Relaxed structures: BaCuBSe3

Films of BaCuBSe3 with (100) faces were cut to different thicknesses. Each has the bulk's composition, and bare surfaces. Indices refer to the conventional cell of the ordered crystal (C2/m). The in-plane lattice was held at the bulk's, and all atoms relaxed.

BaCuBSe3 (C2/m), relaxed in r2SCAN:
{"group": "C2/m", "cell": {"a": 12.015, "b": 6.899, "c": 8.044, "beta": 115.48}, "sites": [["B", "4i", 0.0397, 0.5, 0.7467], ["Ba", "4i", 0.2002, 0, 0.7229], ["Cu", "4g", 0, 0.1918, 0], ["Se", "4i", 0.2157, 0.5, 0.8273], ["Se", "8j", 0.0565, 0.2555, 0.3039]]}

The (100) surface of BaCuBSe3 (C2/m), 5.1 Å film, relaxed in PBEsol:
12
Lattice="7.984 0 0 0 6.8427 0 0 0 17.8583" pbc="T T F"
Se 0.129 0 6.824
Ba 7.618 3.421 7.202
Se 4.793 1.707 8.112
Se 4.793 5.135 8.112
B 0.441 0 8.707
Cu 2.702 2.102 8.929
Cu 2.702 4.741 8.929
B 4.964 0 9.151
Se 0.612 1.707 9.746
Se 0.612 5.135 9.746
Ba 5.771 3.421 10.656
Se 5.276 0 11.034

The (100) surface of BaCuBSe3 (C2/m), 5.1 Å film, relaxed in r2SCAN:
12
Lattice="8.0444 0 0 0 6.8987 0 0 0 17.8583" pbc="T T F"
Se 0.264 0 6.779
Ba 7.691 3.449 7.159
Se 4.827 1.705 8.128
Se 4.827 5.194 8.128
B 0.485 0 8.678
Cu 2.723 2.106 8.929
Cu 2.723 4.792 8.929
B 4.96 0 9.18
Se 0.618 1.705 9.73
Se 0.618 5.194 9.73
Ba 5.799 3.449 10.7
Se 5.182 0 11.079

The (100) surface of BaCuBSe3 (C2/m), 10.3 Å film, relaxed in PBEsol:
24
Lattice="7.984 0 0 0 6.8427 0 0 0 23.0016" pbc="T T F"
Se 7.963 0 6.519
Ba 7.495 3.421 7.072
B 0.49 0 8.349
Se 4.926 1.715 8.36
Se 4.926 5.128 8.36
B 4.978 0 9.3
Se 0.735 1.666 9.414
Se 0.735 5.176 9.414
Cu 3.019 2.119 9.6
Cu 3.019 4.724 9.6
Ba 6.189 3.421 10.926
Se 5.15 0 11.285
Se 2.958 3.421 11.716
Ba 1.919 0 12.076
Cu 5.089 1.302 13.402
Cu 5.089 5.54 13.402
Se 7.372 1.755 13.587
Se 7.372 5.087 13.587
B 3.13 3.421 13.702
Se 3.182 1.707 14.641
Se 3.182 5.136 14.641
B 7.617 3.421 14.653
Ba 0.612 0 15.93
Se 0.145 3.421 16.483

The (100) surface of BaCuBSe3 (C2/m), 15.4 Å film, relaxed in PBEsol:
36
Lattice="7.984 0 0 0 6.8427 0 0 0 28.1448" pbc="T T F"
Se 7.938 0 6.524
Ba 7.424 3.421 7.092
Se 4.893 1.71 8.332
Se 4.893 5.133 8.332
B 0.403 0 8.365
B 4.998 0 9.317
Cu 2.862 2.132 9.286
Cu 2.862 4.711 9.286
Se 0.617 1.66 9.46
Se 0.617 5.183 9.46
Ba 5.997 3.421 11.013
Se 5.275 0 11.254
Se 2.801 3.421 11.664
Ba 2.108 0 11.982
Se 7.57 1.743 13.53
Se 7.57 5.1 13.53
B 3.15 3.421 13.581
Cu 5.405 1.295 14.072
Cu 5.405 5.548 14.072
Se 3.24 1.743 14.615
B 7.66 3.421 14.564
Se 3.24 5.1 14.615
Ba 0.718 0 16.162
Se 0.025 3.421 16.48
Se 5.535 0 16.89
Ba 4.813 3.421 17.132
Se 2.209 1.66 18.685
Se 2.209 5.183 18.685
B 5.812 0 18.827
Cu 7.948 2.132 18.858
Cu 7.948 4.711 18.858
B 2.423 0 19.779
Se 5.917 1.71 19.813
Se 5.917 5.133 19.813
Ba 3.386 3.421 21.052
Se 2.872 0 21.621

The (100) surface of BaCuBSe3 (C2/m), 15.4 Å film, relaxed in r2SCAN:
36
Lattice="8.0444 0 0 0 6.8987 0 0 0 28.1448" pbc="T T F"
Se 0.391 0 6.292
Ba 7.772 3.449 6.808
Se 5.1 1.719 7.877
Se 5.1 5.179 7.877
B 0.686 0 8.167
Cu 2.998 2.122 8.649
Cu 2.998 4.776 8.649
B 5.159 0 8.871
Se 0.847 1.667 9.273
Se 0.847 5.231 9.273
Ba 6.086 3.449 10.735
Se 5.346 0 10.8
Se 2.966 3.449 11.818
Ba 2.25 0 11.954
Se 7.573 1.759 13.379
Se 7.573 5.14 13.379
B 3.227 3.449 13.725
Cu 5.446 1.324 14.072
Cu 5.446 5.575 14.072
B 7.665 3.449 14.42
Se 3.318 1.759 14.766
Se 3.318 5.14 14.766
Ba 0.597 0 16.191
Se 7.926 3.449 16.327
Se 5.546 0 17.344
Ba 4.806 3.449 17.41
Se 2 1.667 18.872
Se 2 5.231 18.872
B 5.732 0 19.274
Cu 7.894 2.122 19.496
Cu 7.894 4.776 19.496
B 2.161 0 19.978
Se 5.792 1.719 20.268
Se 5.792 5.179 20.268
Ba 3.12 3.449 21.337
Se 2.456 0 21.853
